Relaxed structures: Ta2CrIr

Hydrostatic pressure was applied to Ta2CrIr. The atoms and the lattice relaxed at each pressure.

Ta2CrIr (P4/mmm), relaxed in LDA (VASP):
{"group": "P4/mmm", "cell": {"a": 3.081, "c": 6.255}, "sites": [["Cr", "1c", 0.5, 0.5, 0], ["Ir", "1d", 0.5, 0.5, 0.5], ["Ta", "2g", 0, 0, 0.2322]]}

Ta2CrIr (P4/mmm), relaxed in HSEsol (our DFT code):
{"group": "P4/mmm", "cell": {"a": 3.079, "c": 6.292}, "sites": [["Cr", "1c", 0.5, 0.5, 0], ["Ir", "1d", 0.5, 0.5, 0.5], ["Ta", "2g", 0, 0, 0.2302]]}

Ta2CrIr (P4/mmm), at 4 GPa, relaxed in r2SCAN (our DFT code) (doubtful):
{"group": "P4/mmm", "cell": {"a": 3.116, "c": 6.227}, "sites": [["Cr", "1c", 0.5, 0.5, 0], ["Ir", "1d", 0.5, 0.5, 0.5], ["Ta", "2g", 0, 0, 0.2352]]}

Ta2CrIr (P4/mmm), at 4 GPa, relaxed in PBEsol (our DFT code):
{"group": "P4/mmm", "cell": {"a": 3.094, "c": 6.215}, "sites": [["Cr", "1c", 0.5, 0.5, 0], ["Ir", "1d", 0.5, 0.5, 0.5], ["Ta", "2g", 0, 0, 0.2344]]}

Ta2CrIr (P4/mmm), at 4 GPa, relaxed in LDA (VASP):
{"group": "P4/mmm", "cell": {"a": 3.063, "c": 6.239}, "sites": [["Cr", "1c", 0.5, 0.5, 0], ["Ir", "1d", 0.5, 0.5, 0.5], ["Ta", "2g", 0, 0, 0.2317]]}

Ta2CrIr (P4/mmm), at 4 GPa, relaxed in HSEsol (our DFT code):
{"group": "P4/mmm", "cell": {"a": 3.062, "c": 6.275}, "sites": [["Cr", "1c", 0.5, 0.5, 0], ["Ir", "1d", 0.5, 0.5, 0.5], ["Ta", "2g", 0, 0, 0.2297]]}

Ta2CrIr (P4/mmm), at 4 GPa, relaxed in HSE06 (our DFT code):
{"group": "P4/mmm", "cell": {"a": 3.087, "c": 6.298}, "sites": [["Cr", "1c", 0.5, 0.5, 0], ["Ir", "1d", 0.5, 0.5, 0.5], ["Ta", "2g", 0, 0, 0.2306]]}

Ta2CrIr (P4/mmm), at 8 GPa, relaxed in r2SCAN (our DFT code):
{"group": "P4/mmm", "cell": {"a": 3.097, "c": 6.216}, "sites": [["Cr", "1c", 0.5, 0.5, 0], ["Ir", "1d", 0.5, 0.5, 0.5], ["Ta", "2g", 0, 0, 0.2344]]}

Ta2CrIr (P4/mmm), at 8 GPa, relaxed in PBEsol (our DFT code):
{"group": "P4/mmm", "cell": {"a": 3.075, "c": 6.205}, "sites": [["Cr", "1c", 0.5, 0.5, 0], ["Ir", "1d", 0.5, 0.5, 0.5], ["Ta", "2g", 0, 0, 0.2336]]}

Ta2CrIr (P4/mmm), at 8 GPa, relaxed in LDA (VASP):
{"group": "P4/mmm", "cell": {"a": 3.048, "c": 6.221}, "sites": [["Cr", "1c", 0.5, 0.5, 0], ["Ir", "1d", 0.5, 0.5, 0.5], ["Ta", "2g", 0, 0, 0.2314]]}

Ta2CrIr (P4/mmm), at 8 GPa, relaxed in HSEsol (our DFT code):
{"group": "P4/mmm", "cell": {"a": 3.047, "c": 6.253}, "sites": [["Cr", "1c", 0.5, 0.5, 0], ["Ir", "1d", 0.5, 0.5, 0.5], ["Ta", "2g", 0, 0, 0.2295]]}

Ta2CrIr (P4/mmm), at 8 GPa, relaxed in HSE06 (our DFT code):
{"group": "P4/mmm", "cell": {"a": 3.07, "c": 6.281}, "sites": [["Cr", "1c", 0.5, 0.5, 0], ["Ir", "1d", 0.5, 0.5, 0.5], ["Ta", "2g", 0, 0, 0.2302]]}

Ta2CrIr (P4/mmm), at 16 GPa, relaxed in r2SCAN (our DFT code):
{"group": "P4/mmm", "cell": {"a": 3.062, "c": 6.192}, "sites": [["Cr", "1c", 0.5, 0.5, 0], ["Ir", "1d", 0.5, 0.5, 0.5], ["Ta", "2g", 0, 0, 0.2331]]}

Ta2CrIr (P4/mmm), at 16 GPa, relaxed in PBEsol (our DFT code):
{"group": "P4/mmm", "cell": {"a": 3.042, "c": 6.18}, "sites": [["Cr", "1c", 0.5, 0.5, 0], ["Ir", "1d", 0.5, 0.5, 0.5], ["Ta", "2g", 0, 0, 0.2325]]}

Ta2CrIr (P4/mmm), at 16 GPa, relaxed in LDA (VASP):
{"group": "P4/mmm", "cell": {"a": 3.019, "c": 6.188}, "sites": [["Cr", "1c", 0.5, 0.5, 0], ["Ir", "1d", 0.5, 0.5, 0.5], ["Ta", "2g", 0, 0, 0.2307]]}

Ta2CrIr (P4/mmm), at 16 GPa, relaxed in HSEsol (our DFT code):
{"group": "P4/mmm", "cell": {"a": 3.021, "c": 6.211}, "sites": [["Cr", "1c", 0.5, 0.5, 0], ["Ir", "1d", 0.5, 0.5, 0.5], ["Ta", "2g", 0, 0, 0.2292]]}

Ta2CrIr (P4/mmm), at 16 GPa, relaxed in HSE06 (our DFT code):
{"group": "P4/mmm", "cell": {"a": 3.041, "c": 6.242}, "sites": [["Cr", "1c", 0.5, 0.5, 0], ["Ir", "1d", 0.5, 0.5, 0.5], ["Ta", "2g", 0, 0, 0.2296]]}
